Relaxed structures: Ba2IrAgN

In Ba2IrAgN, a fraction x of the Ba atoms was replaced by Ca. Every composition used one cell of 10 atoms with 4 of these sites, and the atoms and the lattice relaxed.

Ba2IrAgN (P4/mmm), relaxed in r2SCAN-L (VASP):
{"group": "P4/mmm", "cell": {"a": 5.795, "c": 3.811}, "sites": [["Ag", "1c", 0.5, 0.5, 0], ["Ba", "2e", 0, 0.5, 0.5], ["Ir", "1a", 0, 0, 0], ["N", "1b", 0, 0, 0.5]]}

Ba2IrAgN (P4/mmm), relaxed in LDA (SIESTA):
{"group": "P4/mmm", "cell": {"a": 5.624, "c": 3.745}, "sites": [["Ag", "1c", 0.5, 0.5, 0], ["Ba", "2e", 0, 0.5, 0.5], ["Ir", "1a", 0, 0, 0], ["N", "1b", 0, 0, 0.5]]}

Ba3CaIr2Ag2N2 (Fmmm), relaxed in PBEsol (our DFT code):
{"group": "Fmmm", "cell": {"a": 7.505, "b": 10.895, "c": 11.284}, "sites": [["Ag", "8d", 0.25, 0, 0.25], ["Ba", "4b", 0, 0, 0.5], ["Ba", "8c", 0, 0.25, 0.25], ["Ca", "4a", 0, 0, 0], ["Ir", "8e", 0.25, 0.25, 0], ["N", "8h", 0, 0.2393, 0]]}

Ba3CaIr2Ag2N2 (Fmmm), relaxed in HSE06 (our DFT code):
{"group": "Fmmm", "cell": {"a": 7.504, "b": 11.153, "c": 11.499}, "sites": [["Ag", "8d", 0.25, 0, 0.25], ["Ba", "4b", 0, 0, 0.5], ["Ba", "8c", 0, 0.25, 0.25], ["Ca", "4a", 0, 0, 0], ["Ir", "8e", 0.25, 0.25, 0], ["N", "8h", 0, 0.2414, 0]]}

BaCaIrAgN (Imma), relaxed in PBEsol (our DFT code):
{"group": "Imma", "cell": {"a": 7.494, "b": 7.503, "c": 7.688}, "sites": [["Ag", "4b", 0, 0, 0.5], ["Ba", "4c", 0.25, 0.25, 0.25], ["Ca", "4d", 0.25, 0.25, 0.75], ["Ir", "4a", 0, 0, 0], ["N", "4e", 0, 0.25, 0.978]]}

BaCaIrAgN (Imma), relaxed in r2SCAN-L (VASP):
{"group": "Imma", "cell": {"a": 7.606, "b": 7.614, "c": 7.781}, "sites": [["Ag", "4c", 0.25, 0.25, 0.25], ["Ba", "4a", 0, 0, 0], ["Ca", "4b", 0, 0, 0.5], ["Ir", "4d", 0.25, 0.25, 0.75], ["N", "4e", 0, 0.25, 0.7276]]}

BaCaIrAgN (Imma), relaxed in HSE06 (our DFT code):
{"group": "Imma", "cell": {"a": 7.501, "b": 7.67, "c": 7.841}, "sites": [["Ag", "4c", 0.25, 0.25, 0.25], ["Ba", "4a", 0, 0, 0], ["Ca", "4b", 0, 0, 0.5], ["Ir", "4d", 0.25, 0.25, 0.75], ["N", "4e", 0, 0.25, 0.7316]]}

BaCaIrAgN (Imma), relaxed in LDA (SIESTA):
{"group": "Imma", "cell": {"a": 7.386, "b": 7.48, "c": 7.579}, "sites": [["Ag", "4b", 0, 0, 0.5], ["Ba", "4c", 0.25, 0.25, 0.25], ["Ca", "4d", 0.25, 0.25, 0.75], ["Ir", "4a", 0, 0, 0], ["N", "4e", 0, 0.25, 0.9755]]}

BaCa3Ir2Ag2N2 (Fmmm), relaxed in PBEsol (our DFT code):
{"group": "Fmmm", "cell": {"a": 7.502, "b": 10.174, "c": 10.597}, "sites": [["Ag", "8e", 0.25, 0.25, 0], ["Ba", "4a", 0, 0, 0], ["Ca", "4b", 0, 0, 0.5], ["Ca", "8c", 0, 0.25, 0.25], ["Ir", "8d", 0.25, 0, 0.25], ["N", "8i", 0, 0, 0.2613]]}

BaCa3Ir2Ag2N2 (Fmmm), relaxed in r2SCAN-L (VASP):
{"group": "Fmmm", "cell": {"a": 7.599, "b": 10.298, "c": 10.737}, "sites": [["Ag", "8e", 0.25, 0.25, 0], ["Ba", "4a", 0, 0, 0], ["Ca", "4b", 0, 0, 0.5], ["Ca", "8c", 0, 0.25, 0.25], ["Ir", "8d", 0.25, 0, 0.25], ["N", "8i", 0, 0, 0.2616]]}

BaCa3Ir2Ag2N2 (Fmmm), relaxed in HSE06 (our DFT code):
{"group": "Fmmm", "cell": {"a": 7.494, "b": 10.408, "c": 10.808}, "sites": [["Ag", "8e", 0.25, 0.25, 0], ["Ba", "4a", 0, 0, 0], ["Ca", "4b", 0, 0, 0.5], ["Ca", "8c", 0, 0.25, 0.25], ["Ir", "8d", 0.25, 0, 0.25], ["N", "8i", 0, 0, 0.2598]]}

Ca2IrAgN (P4/mmm), relaxed in r2SCAN-L (VASP):
{"group": "P4/mmm", "cell": {"a": 5.048, "c": 3.8}, "sites": [["Ag", "1c", 0.5, 0.5, 0], ["Ca", "2e", 0, 0.5, 0.5], ["Ir", "1a", 0, 0, 0], ["N", "1b", 0, 0, 0.5]]}
